Fe2PBi (P-6m2)

This crystal was derived from Cr2PAs (P-6m2; itself made from CrAs by substitution) by replacing Cr by Fe, then replacing As by Bi.

How was it computed?
We optimised the atoms and lattice with plane-wave PBE in GPAW, keeping the symmetry. We then ran r2SCAN+rVV10 (VASP) on the result. For comparison we relaxed it with the machine-learned potential SevenNet-l3i5.

Computing times, on virtual CPUs of a shared server
Method | k-points | One run
PBE (GPAW) | 12×12×7 | 2.9 min on 4 CPUs
r2SCAN+rVV10 (VASP) | 12×12×7 | not given
SevenNet-l3i5 | n/a | under 1 s on 1 CPU
One run is the wall time to compute the 4-atom cell from scratch, at fixed geometry with those k-points, plus any analysis of its bands, orbitals and charges, which differs between methods.

The cell's proportions changed by 33% as it relaxed. A machine-learned potential finds that this structure, once disturbed, distorts and gains at least 46 meV per atom. The density of states is a broadened average over interpolated bands, and can be 20% or more from the value at the Fermi level itself. The formation energy's elemental references include orthorhombic P. The Fermi velocity is from interpolated bands, which at times puts it 10 to 20% too low. The spins were started parallel, and another order may lie lower.

Where are the atoms?
The crystal is hexagonal (P-6m2). Its primitive cell in extended XYZ format, in Å:
4
Lattice="3.3079 0 0 -1.6539 2.8647 0 0 0 6.6407" pbc="T T T"
P 0 0 0
Fe 1.654 0.955 5.382
Fe 1.654 0.955 1.259
Bi 0 1.91 3.32

What does the calculation predict?
Property | PBE | SevenNet-l3i5 | r2SCAN+rVV10
Formation energy (eV/atom) | 0.078 | −0.054 | n/a
Spin moment per atom (μB) | 0.53 | n/a | 1.05
Volume per atom (Å³) | 15.73 | 16.06 | n/a
Bulk modulus (GPa) | n/a | 101 | n/a
Density of states at E_F (states/eV per atom) | 1.21 | n/a | 0.87
Mean Fermi velocity (10⁵ m/s) | 2.0 | n/a | 3.2

It has no band gap in PBE, and the states at the Fermi level are mainly Fe d.

What is known of its stability?
At 0 K, SevenNet-l3i5 finds it unstable, with imaginary vibration in a supercell of 16 atoms (down to 141i cm⁻¹). In PBE it is unstable against its elements.